Crystal record: Sr4Mg3Ag (P4/mmm)

The starting structure is a calculated one from the Alexandria database (agm005988794).

Structure relaxed by r2SCAN in our DFT code. Also run on that structure: the hybrid HSE06 (our DFT code). Relaxed separately: PBEsol (our DFT code) and the machine-learned potential PET-OMAD-S.

Computing times, on virtual CPUs of a shared AMD EPYC server
Method | k-points | One run
r2SCAN (our DFT code) | 9×9×2 | 58 s on 1 CPU
r2SCAN (VASP) | 9×9×2 | not given
PBEsol (our DFT code) | 9×9×2 | 39 s on 1 CPU
r2SCAN+rVV10 (our DFT code) | 9×9×2 | 55 s on 1 CPU
HSE06 (our DFT code) | 9×9×2 | 88 s on 6 CPUs
HISS (our DFT code) | 9×9×2 | 44 s on 6 CPUs
PET-OMAD-S | n/a | under 1 s on 1 CPU
One run is the wall time to compute the 8-atom cell from scratch, at fixed geometry with those k-points, plus any analysis of its bands, orbitals and charges, which differs between methods.

HSE06 tends to make a metal's bands too wide and its moments too large, so a GGA is often nearer to measurement. The density of states is a broadened average over interpolated bands, and can be 20% or more from the value at the Fermi level itself.

The crystal is tetragonal, P4/mmm (No. 123), with a = 4.112 Å, c = 16.483 Å. Its sites are Mg 1c (1/2, 1/2, 0), 2h (1/2, 1/2, 0.2566); Sr 2g (0, 0, 0.1291), 2g (0, 0, 0.3875); Ag 1d (1/2, 1/2, 1/2).

At 0 K, PBEsol finds no imaginary vibration at the zone centre.

Formation energy (eV/atom): r2SCAN gives −0.088, PBEsol gives −0.099, PET-OMAD-S gives −0.093
Volume per atom (Å³): r2SCAN gives 34.83, PBEsol gives 33.23, PET-OMAD-S gives 33.17
Bulk modulus (GPa): PBEsol gives 24, PET-OMAD-S gives 22
Density of states at E_F (states/eV per atom): r2SCAN gives 0.80, HSE06 gives 0.71, PBEsol gives 0.79
Shear modulus (GPa): PBEsol gives 14, PET-OMAD-S gives 14
Debye temperature from elasticity (K): PBEsol gives 208, PET-OMAD-S gives 214
Highest phonon at Γ (cm⁻¹): PBEsol gives 174, PET-OMAD-S gives 174

It has no band gap in r2SCAN. It has none in HSE06 or HISS either.